Crystal record: CrTi2HfN4 (Cmmm)

The starting structure is that of TiN (Fm-3m), with 1/4 of the Ti replaced by Hf and 1/4 of the Ti replaced by Cr in one ordered arrangement.

We optimised the atoms and lattice with plane-wave PBEsol in VASP, keeping the symmetry. We then ran the hybrid HSE06 (VASP) and r2SCAN+rVV10 (VASP) on the result. For comparison we relaxed it with the machine-learned potential PET-OMat-S.

Computing times, on virtual CPUs of a shared Intel Xeon server
Method | k-points | One run
PBEsol (VASP) | 7×7×11 | 3.6 min on 2 CPUs
r2SCAN+rVV10 (VASP) | 7×7×11 | 13 min on 2 CPUs
HSE06 (VASP) | 4×4×6 | 37 min on 16 CPUs
PET-OMat-S | n/a | under 1 s on 1 CPU
One run is the wall time to compute the 8-atom cell from scratch, at fixed geometry with those k-points, plus any analysis of its bands, orbitals and charges, which differs between methods.

The density of states is a broadened average over interpolated bands, and can be 20% or more from the value at the Fermi level itself. Bulk CrTi2HfN4 was computed with parallel spins. At its relaxed geometry under PBEsol, one antiparallel start ends about 35 meV per magnetic atom higher, and no other order was tried.

The crystal is orthorhombic (Cmmm). Its primitive cell in extended XYZ format, in Å:
8
Lattice="-4.2393 0 2.9592 4.2393 0 2.9592 0 3.0482 0" pbc="T T T"
N -2.079 0 2.959
N 0 1.524 4.367
N 0 1.524 1.552
N 2.079 0 2.959
Ti 2.12 1.524 1.48
Ti -2.12 1.524 1.48
Cr 0 0 2.959
Hf 0 0 0

At 0 K, PET-OMat-S finds no imaginary vibration in a supercell of 64 atoms.

Formation energy (eV/atom): PBEsol gives −1.584, PET-OMat-S gives −1.431
Spin moment per atom (μB): PBEsol gives 0.12, HSE06 gives 0.25, r2SCAN+rVV10 gives 0.21
Volume per atom (Å³): PBEsol gives 9.56, PET-OMat-S gives 9.92
Bulk modulus (GPa): PBEsol gives 289, PET-OMat-S gives 264
Density of states at E_F (states/eV per atom): PBEsol gives 0.40, r2SCAN+rVV10 gives 0.42
Shear modulus (GPa): PBEsol gives 186, PET-OMat-S gives 141

It has no band gap in PBEsol, and the states at the Fermi level are mainly Ti d and Cr d.